Monoclinic Ca12N4AsP3 from first principles

This crystal was derived from Ca3NAs (Pnma) by replacing 75% of the As by P in an ordered pattern.

Method
We optimised the atoms and lattice with plane-wave PBEsol in Quantum ESPRESSO, keeping the symmetry. We then ran the hybrid HSE06+D3(BJ) (VASP) on the result. For comparison we relaxed it with the machine-learned potential PET-MAD-S 1.6.

Computing times, on virtual CPUs of a shared server
Method | k-points | One run
PBEsol (Quantum ESPRESSO) | 3×2×3 | 2.8 min on 8 CPUs
mBJ (VASP) | 3×2×3 | not given
HSE06+D3(BJ) (VASP) | 2×1×2 | not given
PET-MAD-S 1.6 | n/a | under 1 s on 1 CPU
One run is the wall time to compute the 20-atom cell from scratch, at fixed geometry with those k-points, plus any analysis of its bands, orbitals and charges, which differs between methods.

The formation energy's elemental references include orthorhombic P.

Structure
data_Ca12N4AsP3
_symmetry_space_group_name_H-M 'Pm'
_symmetry_Int_Tables_number 6
_cell_length_a 6.58
_cell_length_b 9.363
_cell_length_c 6.647
_cell_angle_alpha 90
_cell_angle_beta 90.01
_cell_angle_gamma 90
loop_
_atom_site_label
_atom_site_fract_x
_atom_site_fract_y
_atom_site_fract_z
N1 0.4999 0.2511 0.0008
N2 0.0001 0.2507 0.4988
Ca1 0.9389 0 0.4915
Ca2 0.5527 0 0.9823
Ca3 0.438 0.5 0.0192
Ca4 0.0604 0.5 0.5131
Ca5 0.2922 0.2177 0.2918
Ca6 0.2124 0.223 0.7874
Ca7 0.7911 0.2824 0.2092
Ca8 0.711 0.283 0.7111
P1 0.993 0.5 0.9631
P2 0.5052 0.5 0.467
P3 0.4926 0 0.5358
As1 0.006 0 0.0296

Properties
Method | Band gap (eV) | Formation energy (eV/atom) | Volume per atom (Å³) | Bulk modulus (GPa)
PBEsol | 1.07 | −1.148 | 20.47 | n/a
HSE06+D3(BJ) | 2.01 | n/a | n/a | n/a
PET-MAD-S 1.6 | n/a | −1.261 | 20.92 | 64

In PBEsol the gap is direct; the valence edge is mainly N p; the conduction edge is mainly Ca d.

Stability
At 0 K, PET-MAD-S 1.6 finds no imaginary vibration in a supercell of 80 atoms.